AuCoS2 (P63/mmc)

The starting structure is a calculated one from the Alexandria database (agm003637868).

How was it computed?
Our DFT code relaxed the cell in r2SCAN, with our DFT code's soft PAW datasets, plane waves to 500 eV, Gaussian smearing of 0.02 eV. That geometry also served for the hybrid HSE06 (VASP). A copy was also relaxed with PBEsol (our DFT code) and the machine-learned potential SevenNet-l3i5.

Computing times, on virtual CPUs of a shared AMD EPYC server
Method | k-points | One run
r2SCAN (our DFT code) | 9×9×2 | 32 s on 1 CPU
r2SCAN (VASP) | 9×9×2 | not given
PBEsol (our DFT code) | 9×9×2 | 12 s on 1 CPU
r2SCAN+rVV10 (our DFT code) | 9×9×2 | 20 s on 1 CPU
HSE06 (VASP) | 5×5×1 | not given
HSEsol (VASP) | 5×5×1 | not given
SevenNet-l3i5 | n/a | under 1 s on 1 CPU
One run is the wall time to compute the 8-atom cell from scratch, at fixed geometry with those k-points, plus any analysis of its bands, orbitals and charges, which differs between methods.

The properties listed below are for a state with no moment on Co. The formation energy's elemental references include the S8 molecule.

Where are the atoms?
The crystal is hexagonal, P63/mmc (No. 194), with a = 3.356 Å, c = 13.815 Å. Its sites are S 4f (1/3, 2/3, 0.0824); Co 2a (0, 0, 0); Au 2c (1/3, 2/3, 1/4). Co has 6 S at 2.25 Å.

What does the calculation predict?
Property | Method and value
Band gap (eV) | r2SCAN gives 0.55, HSE06 gives 1.23, PBEsol gives 0.16
Formation energy (eV/atom) | r2SCAN gives −0.467, PBEsol gives −0.424, SevenNet-l3i5 gives −0.364
Volume per atom (Å³) | r2SCAN gives 16.85, PBEsol gives 16.26, SevenNet-l3i5 gives 17.33
Bulk modulus (GPa) | PBEsol gives 126, SevenNet-l3i5 gives 91
Harmonic-mean electron mass (m_e) | r2SCAN gives 0.541
Harmonic-mean hole mass (m_e) | r2SCAN gives 0.87

In r2SCAN the gap is indirect; the valence edge is mainly S p; the conduction edge is mainly Co d.

What is known of its stability?
At 0 K, PBEsol finds no imaginary vibration at the zone centre, though SevenNet-l3i5 finds it unstable, with imaginary vibration in a supercell of 32 atoms (down to 27i cm⁻¹).